Relaxed structures from a DFT study of interstitial Pd in Si3N4 (P31c)

They can include metastable forms and reference structures, such as a clean host or a free molecule. Learned potentials proposed many of the starting structures, and made any amorphous part.

A periodic cell (N48PdSi36, charge -4), relaxed in DD-RSH-CAM:
85
Lattice="3.8763 -6.7139 5.6197 -7.7525 0 5.6197 -3.8763 -6.7139 -5.6197" pbc="T T T"
N -3.863 -6.69 -4.044
N -2.692 -8.871 -2.659
N -6.272 -6.663 -2.684
N -2.589 -4.562 -2.67
N -1.686 -11.163 -1.313
N -1.053 -6.458 -1.341
N -8.707 -6.359 -1.331
Si -5.48 -6.152 -1.255
N -5.55 -4.399 -1.304
N -5.008 -9.381 -1.237
Si -3.553 -8.402 -1.228
N -3.847 -6.709 -1.224
Si -2.538 -5.483 -1.2
N -1.362 -1.333 -0.361
Si -1.36 -10.035 -0.071
Si -7.977 -7.266 -0.058
Si -0.244 -7.294 -0.05
Si -6.182 -9.624 -0.012
Si -5.151 -3.286 -0.005
Si -2.194 -2.857 0.049
N -2.614 -8.825 0.162
N -6.311 -6.768 0.154
N -2.944 -4.598 0.196
Si -1.632 -0.648 1.371
N -1.123 -10.773 1.497
N -5.57 -9.034 1.502
N -8.768 -7.016 1.485
N -1.045 -7.031 1.49
N -5.078 -4.117 1.541
Si 0.352 -11.717 1.584
Si -2.571 -7.857 1.597
Si -10.324 -7.83 1.561
Si -5.526 -7.304 1.598
N -3.903 -6.763 1.649
Si -3.637 -5.045 1.64
N -1.906 -2.354 1.74
N -7.73 -4.468 2.396
N -3.849 -11.172 2.467
N -0.038 -4.496 2.531
Si -4.03 -12.875 2.735
Si -2.271 -10.558 2.777
Si -5.194 -10.158 2.757
Si -0.238 -6.189 2.801
Si -7.993 -6.124 2.752
Si 1.56 -3.867 2.819
Si -6.197 -3.794 2.8
N -6.468 -11.286 2.94
Si -1.407 -3.469 2.857
Si -9.002 -3.292 2.879
N -2.671 -8.868 2.984
N -6.348 -6.691 2.982
N 1.385 -6.719 2.987
N -2.661 -4.672 3.018
N -6.417 -2.129 3.021
N -5.033 -9.337 4.278
N -1.097 -6.466 4.297
N -5.562 -4.426 4.33
Si -7.694 -1.747 4.339
Si -6.399 -12.297 4.358
Si -3.547 -8.446 4.429
N -3.908 -6.753 4.428
Si -5.531 -6.164 4.424
Si -2.596 -5.637 4.43
Si 2.252 -6.396 4.522
Pd -8.021 -4.084 5.111
N -7.777 -8.968 5.233
N 0.022 -8.918 5.344
N -3.859 -2.25 5.298
Si -6.203 -9.614 5.541
Si -0.253 -7.218 5.634
Si -5.245 -3.245 5.594
N -6.545 -11.287 5.748
N -6.448 -2.044 5.748
N -2.604 -8.839 5.802
N -6.356 -6.765 5.799
N -2.705 -4.595 5.798
N 1.161 -6.338 5.961
N -5.596 -9.053 7.024
N -1.091 -6.979 7.139
N -5.058 -4.107 7.122
N -3.899 -6.74 7.183
Si -3.585 -5.041 7.237
Si -2.565 -7.861 7.262
Si -5.519 -7.358 7.255
N -3.781 -6.629 9.856

A periodic cell (N48PdSi36, charge +4), relaxed in DD-RSH-CAM:
85
Lattice="3.8763 -6.7139 5.6197 -7.7525 0 5.6197 -3.8763 -6.7139 -5.6197" pbc="T T T"
N -3.954 -6.774 -4.071
Pd -2.394 -6.918 -2.798
N -2.87 -8.892 -2.656
N -2.583 -4.775 -2.636
N -6.389 -6.664 -2.546
N -1.691 -11.113 -1.265
N -1.01 -6.403 -1.314
N -5.504 -4.382 -1.28
N -1.21 -2.604 -1.346
N -5.121 -9.334 -1.237
N -3.807 -6.726 -1.197
N -8.811 -6.427 -1.245
Si -5.54 -6.093 -1.151
Si -3.665 -8.505 -1.045
Si -2.522 -5.488 -0.985
Si -2.307 -2.811 -0.051
Si -1.343 -9.995 -0.001
Si -7.992 -7.259 0.033
Si -0.18 -7.311 0.018
Si -5.225 -3.254 0.019
Si -6.255 -9.601 0.067
N -2.604 -8.824 0.209
N -6.302 -6.762 0.213
N -2.628 -4.476 0.301
Si 0.257 -1.822 1.413
Si 0.26 -11.695 1.546
N -1.183 -10.823 1.535
N -5.554 -9.026 1.544
N -1.02 -6.997 1.503
N -5.019 -4.081 1.532
N -1.469 -2.246 1.513
Si -5.467 -7.306 1.638
N -8.585 -6.899 1.604
N -3.841 -6.698 1.573
Si -2.536 -7.827 1.651
Si -3.582 -4.996 1.684
Si -1.801 -0.436 1.666
N -3.878 -11.179 2.548
N -0.012 -4.444 2.517
N -7.674 -4.406 2.555
Si -4.177 -12.839 2.846
Si -2.321 -10.524 2.831
Si -5.231 -10.15 2.825
Si -0.23 -6.163 2.802
Si -7.742 -6.063 2.789
Si 1.606 -3.919 2.818
Si -6.098 -3.777 2.837
Si -9.055 -3.446 2.753
Si -1.38 -3.494 2.906
N -6.494 -11.337 3.026
N -2.663 -8.843 3.015
N -6.199 -6.656 3.039
N 1.417 -6.652 3.003
N -2.652 -4.591 3.05
N -6.504 -2.107 2.988
N -5.031 -9.324 4.343
N -1.03 -6.381 4.326
N -5.495 -4.4 4.342
Si -7.459 -1.694 4.314
Si -6.447 -12.323 4.443
Si -3.553 -8.417 4.445
Si 2.233 -6.137 4.429
N -3.837 -6.721 4.459
Si -5.436 -6.123 4.476
Si -2.562 -5.588 4.484
N -7.757 -8.97 5.305
N 0.009 -8.915 5.389
N -3.929 -2.222 5.373
Si -6.173 -9.603 5.592
Si -0.272 -7.224 5.62
Si -5.226 -3.302 5.633
N -6.628 -2.261 5.724
N -6.568 -11.294 5.817
N -2.607 -8.81 5.817
N -6.319 -6.747 5.818
N 1.388 -6.715 5.818
N -2.705 -4.57 5.85
N -5.597 -9.047 7.143
Si -2.556 -7.814 7.226
N -1.044 -6.973 7.15
N -5.047 -4.111 7.164
Si -5.511 -7.298 7.254
N -3.89 -6.725 7.268
Si -3.564 -5.029 7.275
N -3.901 -6.724 10.076

A periodic cell (N48PdSi36, charge +3, net moment 1 μB), relaxed in DD-RSH-CAM:
85
Lattice="3.8763 -6.7139 5.6197 -7.7525 0 5.6197 -3.8763 -6.7139 -5.6197" pbc="T T T"
N -3.976 -6.764 -4.063
Pd -2.315 -6.983 -2.8
N -2.916 -8.996 -2.653
N -6.389 -6.668 -2.559
N -2.621 -4.627 -2.601
N -1.695 -11.129 -1.266
N -0.97 -6.361 -1.3
N -5.51 -4.39 -1.281
N -1.202 -2.572 -1.332
N -5.123 -9.344 -1.234
N -3.79 -6.738 -1.234
N -8.809 -6.419 -1.242
Si -5.514 -6.109 -1.172
Si -3.653 -8.517 -1.073
Si -2.515 -5.473 -1.056
Si -1.339 -10.005 -0.005
Si -0.179 -7.296 0.007
Si -7.975 -7.249 0.033
Si -5.222 -3.265 0.019
Si -2.302 -2.822 -0.046
Si -6.256 -9.598 0.065
N -2.612 -8.843 0.202
N -6.281 -6.77 0.194
N -2.628 -4.495 0.28
Si 0.259 -1.798 1.442
N -1.185 -10.828 1.531
N -5.562 -9.021 1.549
N -1.019 -7.032 1.505
N -5.02 -4.088 1.536
N -1.469 -2.255 1.511
Si 0.281 -11.696 1.595
Si -2.543 -7.842 1.637
Si -5.466 -7.297 1.635
N -8.555 -6.876 1.595
N -3.838 -6.705 1.575
Si -1.79 -0.431 1.65
Si -3.573 -5.004 1.668
N -3.882 -11.179 2.544
N -0.041 -4.508 2.509
N -7.687 -4.372 2.557
Si -4.171 -12.84 2.848
Si -2.318 -10.531 2.824
Si -5.231 -10.146 2.827
Si -0.241 -6.202 2.805
Si -7.748 -6.028 2.8
Si 1.564 -3.959 2.818
Si -6.104 -3.766 2.838
Si -9.09 -3.417 2.771
Si -1.372 -3.505 2.902
N -6.493 -11.331 3.03
N -2.67 -8.85 3.013
N 1.418 -6.663 3.003
N -6.197 -6.624 3.03
N -2.662 -4.591 3.049
N -6.489 -2.092 3.001
N -5.032 -9.323 4.345
N -1.046 -6.408 4.329
N -5.503 -4.388 4.349
Si -7.451 -1.683 4.33
Si -3.554 -8.416 4.445
Si 2.236 -6.145 4.432
Si -6.449 -12.312 4.457
N -3.842 -6.72 4.464
Si -5.437 -6.112 4.476
Si -2.567 -5.588 4.481
N -7.758 -8.964 5.295
N 0.009 -8.924 5.39
N -3.933 -2.219 5.384
Si -6.177 -9.597 5.601
Si -0.275 -7.236 5.622
Si -5.237 -3.293 5.647
N -6.63 -2.246 5.746
N -6.572 -11.286 5.831
N -2.603 -8.811 5.818
N -6.315 -6.739 5.818
N 1.375 -6.72 5.81
N -2.707 -4.568 5.853
N -5.581 -9.025 7.135
Si -2.557 -7.812 7.231
Si -5.506 -7.291 7.247
N -1.044 -6.973 7.152
N -5.062 -4.122 7.167
N -3.885 -6.719 7.267
Si -3.569 -5.024 7.28
N -3.894 -6.717 10.071

A periodic cell (N48PdSi36), relaxed in HSE06:
85
Lattice="3.8763 -6.7139 5.6197 -7.7525 0 5.6197 -3.8763 -6.7139 -5.6197" pbc="T T T"
N -3.885 -6.72 -3.98
N -2.678 -8.858 -2.601
N -6.333 -6.687 -2.603
N -2.624 -4.61 -2.61
N -1.69 -11.114 -1.281
N -5.038 -9.329 -1.278
N -8.81 -6.431 -1.3
N -1.026 -6.411 -1.273
N -5.531 -4.405 -1.295
N -1.168 -2.619 -1.271
Si -3.559 -8.422 -1.173
N -3.865 -6.72 -1.176
Si -5.494 -6.146 -1.186
Si -2.556 -5.593 -1.176
Si -1.339 -9.989 -0.007
Si -6.19 -9.587 -0.006
Si -0.217 -7.269 0.002
Si -7.978 -7.244 0.001
Si -5.241 -3.28 0.008
Si -2.317 -2.89 0.002
N -2.618 -8.824 0.209
N -6.299 -6.788 0.191
N -2.667 -4.581 0.209
Pd -7.753 -4.469 0.208
N -1.169 -10.809 1.527
N -5.562 -9.027 1.527
N -8.783 -7.042 1.544
N -1.029 -7.019 1.529
N -5.016 -4.08 1.55
N -1.691 -2.315 1.529
Si 0.295 -11.733 1.639
Si -10.321 -7.843 1.638
Si -2.556 -7.838 1.635
Si -5.492 -7.298 1.638
N -3.867 -6.712 1.64
Si -3.551 -5.01 1.638
Si -1.639 -0.582 1.632
N -3.881 -11.186 2.498
N -7.756 -4.474 2.524
N -0.004 -4.476 2.495
Si -4.099 -12.873 2.803
Si -2.307 -10.542 2.803
Si -5.228 -10.149 2.801
Si -7.981 -6.177 2.816
Si -0.23 -6.158 2.807
Si -6.168 -3.815 2.816
Si 1.566 -3.83 2.809
Si -9.118 -3.427 2.819
Si -1.343 -3.434 2.809
N -6.503 -11.311 3.018
N -2.674 -8.855 3.018
N -6.327 -6.674 3.009
N 1.416 -6.677 3.019
N -2.616 -4.599 3.02
N -6.562 -2.133 3.01
N -5.051 -9.296 4.322
N -1.032 -6.407 4.338
N -5.566 -4.391 4.345
Si -6.461 -12.308 4.436
Si -3.561 -8.392 4.434
N -3.88 -6.696 4.443
Si -5.51 -6.125 4.444
Si 2.235 -6.134 4.447
Si -2.558 -5.582 4.447
Si -7.445 -1.704 4.446
N -7.745 -8.951 5.313
N -0.009 -8.957 5.313
N -3.885 -2.224 5.312
Si -6.168 -9.605 5.627
Si -0.235 -7.273 5.615
Si -5.224 -3.265 5.621
N -6.611 -11.289 5.812
N -2.601 -8.768 5.809
N -6.33 -6.728 5.828
N 1.414 -6.747 5.826
N -2.677 -4.565 5.827
N -6.51 -2.112 5.829
N -1.031 -7.009 7.15
N -5.588 -9.013 7.17
N -5.041 -4.09 7.151
Si -2.563 -7.815 7.256
Si -5.514 -7.28 7.257
N -3.883 -6.7 7.26
Si -3.565 -5 7.252
N -3.892 -6.722 10.063

A periodic cell (N48PdSi36, charge +2), relaxed in DD-RSH-CAM:
85
Lattice="3.8763 -6.7139 5.6197 -7.7525 0 5.6197 -3.8763 -6.7139 -5.6197" pbc="T T T"
N -3.872 -6.725 -3.956
N -2.674 -8.868 -2.578
N -6.338 -6.703 -2.595
N -2.607 -4.624 -2.594
N -1.671 -11.122 -1.251
N -5.041 -9.322 -1.26
N -8.796 -6.43 -1.272
N -1.006 -6.39 -1.257
N -1.109 -2.679 -1.273
Si -3.552 -8.439 -1.152
N -3.872 -6.726 -1.152
Si -5.491 -6.202 -1.2
Si -2.547 -5.599 -1.16
N -5.672 -4.421 -1.193
Si -1.347 -9.997 0.025
Si -6.173 -9.636 0.011
Si -8.038 -7.321 0.006
Si -0.218 -7.27 0.032
Si -5.082 -3.239 0.04
Si -2.255 -2.902 0.012
N -2.62 -8.83 0.233
N -2.696 -4.573 0.207
N -6.407 -6.633 0.251
Pd -7.14 -4.531 0.357
N -5.57 -9.017 1.531
N -1.033 -7.012 1.549
N -1.663 -2.33 1.541
Si 0.317 -11.743 1.645
N -1.157 -10.821 1.571
Si -2.555 -7.838 1.65
N -8.786 -7.041 1.554
N -4.933 -4.032 1.598
Si -1.618 -0.596 1.642
Si -10.322 -7.856 1.665
Si -5.5 -7.294 1.678
N -3.88 -6.714 1.651
Si -3.51 -5.025 1.671
N -7.717 -4.5 2.385
N -3.897 -11.21 2.52
N 0.017 -4.485 2.542
Si -4.117 -12.9 2.809
Si -2.344 -10.544 2.792
Si -5.243 -10.161 2.812
Si -7.974 -6.218 2.835
Si -0.215 -6.167 2.828
Si 1.586 -3.841 2.839
Si -9.113 -3.44 2.808
Si -1.323 -3.448 2.832
Si -6.104 -3.808 2.867
N -6.5 -11.333 3.028
N -2.683 -8.867 3.03
N -6.32 -6.68 3.043
N 1.432 -6.694 3.037
N -2.582 -4.629 3.044
N -6.539 -2.155 3.041
N -5.038 -9.352 4.355
Si -3.569 -8.429 4.444
N -1.019 -6.434 4.358
N -5.573 -4.417 4.381
Si -6.453 -12.313 4.454
N -3.862 -6.733 4.473
Si -5.495 -6.154 4.483
Si 2.256 -6.139 4.459
Si -2.538 -5.611 4.468
Si -7.419 -1.71 4.468
N -7.762 -8.952 5.344
N 0.067 -8.929 5.287
N -3.861 -2.259 5.333
Si -6.203 -9.599 5.629
Si -0.186 -7.248 5.624
Si -5.214 -3.29 5.661
N -6.552 -11.293 5.84
N -6.321 -6.768 5.849
N 1.445 -6.741 5.849
N -2.671 -4.595 5.846
N -6.471 -2.105 5.843
N -2.648 -8.946 5.861
N -1.027 -7.059 7.144
N -5.55 -9.043 7.155
N -5.028 -4.115 7.176
Si -2.561 -7.86 7.282
Si -5.501 -7.303 7.279
N -3.866 -6.741 7.27
Si -3.56 -5.035 7.27
N -3.874 -6.733 10.083

A periodic cell (N48PdSi36), relaxed in DD-RSH-CAM:
85
Lattice="3.8763 -6.7139 5.6197 -7.7525 0 5.6197 -3.8763 -6.7139 -5.6197" pbc="T T T"
N -3.884 -6.718 -3.984
N -2.69 -8.86 -2.606
N -6.331 -6.675 -2.61
N -2.618 -4.616 -2.614
N -1.69 -11.111 -1.279
N -5.038 -9.33 -1.278
N -8.805 -6.436 -1.294
N -1.026 -6.412 -1.275
N -5.531 -4.402 -1.294
N -1.17 -2.618 -1.274
Si -3.562 -8.419 -1.175
N -3.867 -6.718 -1.18
Si -5.495 -6.144 -1.187
Si -2.557 -5.594 -1.177
Si -1.339 -9.988 -0.002
Si -6.187 -9.588 -0.002
Si -7.977 -7.252 0.007
Si -0.221 -7.268 0.004
Si -5.239 -3.277 0.007
Si -2.313 -2.887 0.004
N -2.613 -8.818 0.202
N -6.299 -6.795 0.186
N -2.68 -4.575 0.202
Pd -7.753 -4.47 0.204
N -1.17 -10.809 1.532
N -5.561 -9.031 1.531
N -8.784 -7.04 1.547
N -1.027 -7.015 1.532
N -5.018 -4.081 1.547
N -1.691 -2.315 1.532
Si 0.296 -11.732 1.635
Si -10.322 -7.843 1.635
Si -2.555 -7.835 1.629
Si -5.495 -7.3 1.635
N -3.87 -6.713 1.636
Si -3.554 -5.012 1.635
Si -1.637 -0.582 1.629
N -3.878 -11.187 2.515
N -7.756 -4.473 2.543
N -0.002 -4.474 2.512
Si -4.102 -12.872 2.808
Si -2.308 -10.538 2.808
Si -5.226 -10.152 2.808
Si -7.978 -6.174 2.816
Si -0.229 -6.155 2.811
Si -6.17 -3.817 2.817
Si 1.567 -3.829 2.811
Si -9.117 -3.429 2.817
Si -1.345 -3.437 2.811
N -6.497 -11.32 3.01
N -2.684 -8.853 3.01
N -6.323 -6.667 3.005
N 1.419 -6.666 3.014
N -2.613 -4.608 3.014
N -6.571 -2.137 3.006
N -5.053 -9.297 4.326
N -1.031 -6.407 4.341
N -5.565 -4.391 4.346
Si -6.455 -12.309 4.433
Si -3.561 -8.395 4.433
N -3.879 -6.699 4.44
Si -5.508 -6.126 4.442
Si 2.237 -6.132 4.445
Si -2.559 -5.584 4.445
Si -7.448 -1.701 4.442
N -0.007 -8.957 5.329
N -7.746 -8.95 5.328
N -3.883 -2.229 5.328
Si -6.174 -9.607 5.627
Si -0.233 -7.273 5.618
Si -5.226 -3.265 5.623
N -6.616 -11.289 5.806
N -2.596 -8.764 5.806
N 1.417 -6.754 5.821
N -6.328 -6.742 5.821
N -2.686 -4.563 5.822
N -6.504 -2.104 5.821
N -5.587 -9.013 7.167
N -1.029 -7.009 7.151
Si -3.567 -5.004 7.25
N -5.041 -4.09 7.151
Si -2.561 -7.817 7.255
Si -5.513 -7.279 7.255
N -3.882 -6.703 7.256
N -3.89 -6.718 10.06

A periodic cell (N48PdSi36, charge +1, atomic moments summing to 0.9 μB), relaxed in r2SCAN:
85
Lattice="3.8763 -6.7139 5.6197 -7.7525 0 5.6197 -3.8763 -6.7139 -5.6197" pbc="T T T"
N -3.879 -6.724 -3.963
N -2.677 -8.868 -2.585
N -6.323 -6.716 -2.571
N -2.621 -4.618 -2.578
N -5.027 -9.357 -1.268
N -8.776 -6.411 -1.265
N -1.02 -6.412 -1.26
N -5.558 -4.415 -1.261
N -1.156 -2.63 -1.263
N -1.748 -11.156 -1.23
Si -5.5 -6.147 -1.153
Si -3.569 -8.426 -1.149
N -3.871 -6.729 -1.149
Si -2.56 -5.601 -1.149
Si -1.376 -10.018 0.029
Si -6.167 -9.619 0.006
Si -7.966 -7.271 0.009
Si -0.212 -7.248 0.021
Si -5.22 -3.292 0.017
Si -2.3 -2.904 0.015
N -2.625 -8.839 0.229
N -6.325 -6.746 0.232
N -2.66 -4.592 0.236
N -5.535 -9.037 1.539
N -1.013 -7.057 1.55
N -5.03 -4.108 1.549
N -1.68 -2.334 1.547
N -1.144 -10.804 1.556
Si -10.326 -7.845 1.643
Si -5.492 -7.293 1.649
N -8.779 -7.035 1.551
Si 0.317 -11.74 1.663
Si -2.556 -7.852 1.658
N -3.865 -6.725 1.659
Si -3.558 -5.023 1.657
Si -1.629 -0.603 1.663
N -3.86 -11.213 2.505
N -7.749 -4.482 2.507
N -0.013 -4.507 2.496
Si -4.081 -12.901 2.823
Si -2.292 -10.552 2.834
Si -5.182 -10.164 2.818
Si -7.968 -6.16 2.823
Si -0.221 -6.193 2.83
Si 1.539 -3.866 2.838
Si -6.175 -3.834 2.82
Si -9.101 -3.453 2.833
Si -1.357 -3.461 2.818
N -6.513 -11.299 3.044
N -2.671 -8.868 3.04
N -6.322 -6.699 3.038
N 1.428 -6.704 3.039
N -2.632 -4.614 3.044
N -6.535 -2.148 3.046
Pd -7.882 -9.271 3.077
N -5.01 -9.359 4.364
N -1.024 -6.428 4.358
N -5.564 -4.413 4.356
Si -6.433 -12.325 4.477
Si -3.544 -8.425 4.473
N -3.87 -6.729 4.472
Si 2.238 -6.174 4.48
Si -5.495 -6.145 4.464
Si -2.552 -5.61 4.459
Si -7.438 -1.715 4.461
N -7.743 -8.964 5.281
N 0.003 -8.97 5.323
N -3.866 -2.248 5.324
Si -6.145 -9.63 5.644
Si -0.222 -7.286 5.638
Si -5.224 -3.276 5.611
N -2.653 -4.594 5.846
N -6.501 -2.125 5.846
N -6.545 -11.303 5.853
N -2.62 -8.844 5.856
N 1.421 -6.767 5.863
N -6.319 -6.746 5.853
N -5.575 -9.044 7.172
N -1.027 -7.029 7.171
Si -3.54 -5.053 7.249
N -5.02 -4.095 7.17
Si -2.549 -7.858 7.279
Si -5.502 -7.311 7.279
N -3.87 -6.735 7.28
N -3.874 -6.725 10.087

A periodic cell (N48PdSi36, charge -3, atomic moments summing to 0.4 μB), relaxed in r2SCAN:
85
Lattice="3.8763 -6.7139 5.6197 -7.7525 0 5.6197 -3.8763 -6.7139 -5.6197" pbc="T T T"
N -3.871 -6.676 -3.943
N -6.301 -6.657 -2.652
N -2.685 -8.829 -2.64
N -2.628 -4.609 -2.632
N -1.461 -2.396 -1.502
N -1.715 -11.096 -1.311
N -5.014 -9.357 -1.264
N -1.036 -6.394 -1.26
N -8.736 -6.337 -1.313
N -5.578 -4.406 -1.284
Si -3.568 -8.41 -1.2
N -3.892 -6.712 -1.172
Si -5.554 -6.163 -1.172
Si -2.579 -5.577 -1.193
Si -1.353 -9.981 -0.044
Si -6.183 -9.635 -0.007
Si -8.186 -7.405 -0.012
Si -0.204 -7.246 -0.012
Si -5.227 -3.28 0.007
Si -2.252 -2.857 -0.033
N -2.625 -8.813 0.189
N -6.389 -6.796 0.178
N -2.699 -4.572 0.195
Pd 0.108 -3.96 0.293
N -1.147 -10.775 1.504
N -5.553 -9.04 1.518
N -1.022 -7.036 1.527
N -5.056 -4.103 1.525
Si 0.315 -11.712 1.609
Si -2.571 -7.838 1.625
Si -5.549 -7.299 1.59
N -8.706 -6.918 1.634
N -3.894 -6.724 1.626
Si -3.587 -5.012 1.634
N -1.916 -2.312 1.641
Si -1.599 -0.606 1.571
Si -10.237 -7.712 1.664
N -3.856 -11.184 2.431
N -0.043 -4.484 2.571
N -7.74 -4.422 2.562
Si 1.566 -3.806 2.742
Si -4.075 -12.874 2.79
Si -2.291 -10.552 2.789
Si -5.213 -10.175 2.775
Si -0.232 -6.183 2.821
Si -9.135 -3.396 2.774
Si -1.413 -3.435 2.833
Si -7.921 -6.099 2.861
Si -6.156 -3.781 2.864
N -6.486 -11.317 3.008
N -2.653 -8.861 3.012
N -6.309 -6.708 3.023
N 1.417 -6.656 2.967
N -2.615 -4.666 3.013
N -6.558 -2.125 3.084
N -5.295 -4.458 4.213
N -5.017 -9.359 4.303
N -1.033 -6.456 4.337
Si -6.445 -12.353 4.417
Si -5.441 -6.14 4.406
Si 2.266 -6.142 4.41
Si -3.541 -8.454 4.456
N -3.841 -6.772 4.453
Si -2.555 -5.626 4.453
Si -7.531 -1.864 4.724
N -0.019 -8.961 5.331
N -7.752 -8.938 5.265
N -3.843 -2.335 5.265
Si -6.182 -9.615 5.56
Si -0.222 -7.285 5.628
Si -5.392 -3.263 5.581
N -6 -1.544 5.715
N -6.555 -11.29 5.795
N -6.3 -6.74 5.792
N 1.405 -6.708 5.805
N -2.598 -4.628 5.843
N -2.638 -8.848 5.856
N -5.553 -9.03 7.059
Si -5.491 -7.299 7.234
N -1.033 -7.024 7.152
N -3.869 -6.718 7.244
Si -3.544 -5.015 7.246
N -4.977 -4.07 7.161
Si -2.564 -7.862 7.32
N -3.891 -6.709 10.044
